CrBN2 (P-6m2)

This crystal was built from FeBN2 (P-6m2; itself made from BN by substitution) by replacing Fe by Cr.

We optimised the atoms and lattice with plane-wave rVV10 in our DFT code, keeping the symmetry. We then ran r2SCAN+rVV10 (VASP) and WC (Quantum ESPRESSO) on the result.

Computing times, on virtual CPUs of a shared Intel Xeon (Granite Rapids) server
Method | k-points | One run
rVV10 (our DFT code) | 14×14×6 | 60 s on 1 CPU
WC (Quantum ESPRESSO) | 14×14×6 | not given
r2SCAN+rVV10 (VASP) | 14×14×6 | not given
One run is the wall time to compute the 4-atom cell from scratch, at fixed geometry with those k-points, plus any analysis of its bands, orbitals and charges, which differs between methods.

A machine-learned potential finds that this structure, once disturbed, distorts and gains at least 709 meV per atom. The density of states is a broadened average over interpolated bands, and can be 20% or more from the value at the Fermi level itself. The Fermi velocity is from interpolated bands, which at times puts it 10 to 20% too low. Bulk CrBN2 was computed with parallel spins. At its relaxed geometry under rVV10, the lower of two antiparallel starts ends within 15 meV per magnetic atom, so the true order is left open. The geometry comes from the rVV10 functional, which tends to make lattice constants too large, by up to about 3%.

The crystal is hexagonal (P-6m2). Its primitive cell in fractional coordinates:
a, b, c = 2.889, 2.889, 7.281 Å; α, β, γ = 90°, 90°, 120°
B 0 0 0
N 0.6667 0.3333 0
N 0.3333 0.6667 0.5
Cr 0 0 0.5

Property | Method and value
Formation energy (eV/atom) | rVV10 gives 0.057
Spin moment per atom (μB) | rVV10 gives 0.27, r2SCAN+rVV10 gives 0.52, WC gives 0.28
Volume per atom (Å³) | rVV10 gives 13.16
Density of states at E_F (states/eV per atom) | rVV10 gives 0.48, r2SCAN+rVV10 gives 0.38, WC gives 0.58
Highest phonon at Γ (cm⁻¹) | rVV10 gives 1040
Mean Fermi velocity (10⁵ m/s) | rVV10 gives 1.6, r2SCAN+rVV10 gives 4.2, WC gives 2.0

It has no band gap in rVV10, and the states at the Fermi level are mainly Cr d. Local-orbital LDA in the program SIESTA has no result, as it relaxes the crystal to another structure.

At 0 K, rVV10 finds a vibration that is very soft or unstable. In rVV10 it is unstable against its elements.